Relaxed structures: Ti3Ru2Cu

The Cu and Ru atoms of Ti3Ru2Cu were arranged in different patterns on the sites that they share. All patterns used one cell of 12 atoms with 6 of these sites, and the atoms and the lattice relaxed.

Ti3Ru2Cu (P4/mmm), relaxed in PBEsol (VASP):
{"group": "P4/mmm", "cell": {"a": 3.044, "c": 9.119}, "sites": [["Cu", "1d", 0.5, 0.5, 0.5], ["Ru", "2h", 0.5, 0.5, 0.1685], ["Ti", "1a", 0, 0, 0], ["Ti", "2g", 0, 0, 0.3323]]}

Ti3Ru2Cu (I4/mmm), I4/mmm order with 67% unlike pairs, relaxed in PBEsol (VASP):
{"group": "I4/mmm", "cell": {"a": 4.302, "c": 18.282}, "sites": [["Cu", "4e", 0, 0, 0.334], ["Ru", "2a", 0, 0, 0], ["Ru", "2b", 0, 0, 0.5], ["Ru", "4e", 0, 0, 0.168], ["Ti", "4d", 0, 0.5, 0.25], ["Ti", "8g", 0, 0.5, 0.0828]]}

Ti3Ru2Cu (I4/mmm), I4/mmm order with 56% unlike pairs, relaxed in r2SCAN (VASP):
{"group": "I4/mmm", "cell": {"a": 4.336, "c": 18.424}, "sites": [["Cu", "4e", 0, 0, 0.4149], ["Ru", "4e", 0, 0, 0.0836], ["Ru", "4e", 0, 0, 0.2506], ["Ti", "4c", 0, 0.5, 0], ["Ti", "8g", 0, 0.5, 0.1669]]}

Ti3Ru2Cu (I4/mmm), I4/mmm order with 56% unlike pairs, relaxed in PBEsol (VASP):
{"group": "I4/mmm", "cell": {"a": 4.299, "c": 18.287}, "sites": [["Cu", "4e", 0, 0, 0.4149], ["Ru", "4e", 0, 0, 0.0837], ["Ru", "4e", 0, 0, 0.2506], ["Ti", "4c", 0, 0.5, 0], ["Ti", "8g", 0, 0.5, 0.1669]]}
